Relaxed structures: U2RhCd8

In U2RhCd8, every Cd atom was replaced by Al, Ga or Tl. Each began in the structure of U2RhCd8, and the atoms and the lattice relaxed within its symmetry.

U2RhCd8 (P4/mmm), unstable to distortion according to a learned potential, relaxed in rVV10 (our DFT code):
{"group": "P4/mmm", "cell": {"a": 5.525, "c": 8.534}, "sites": [["Cd", "2e", 0, 0.5, 0.5], ["Cd", "2g", 0, 0, 0.3127], ["Cd", "4i", 0, 0.5, 0.1555], ["Rh", "1c", 0.5, 0.5, 0], ["U", "2h", 0.5, 0.5, 0.3496]]}

U2RhCd8 (P4/mmm), unstable to distortion according to a learned potential, relaxed in r2SCAN (VASP):
{"group": "P4/mmm", "cell": {"a": 5.467, "c": 8.354}, "sites": [["Cd", "2e", 0, 0.5, 0.5], ["Cd", "2g", 0, 0, 0.3138], ["Cd", "4i", 0, 0.5, 0.1562], ["Rh", "1c", 0.5, 0.5, 0], ["U", "2h", 0.5, 0.5, 0.3523]]}
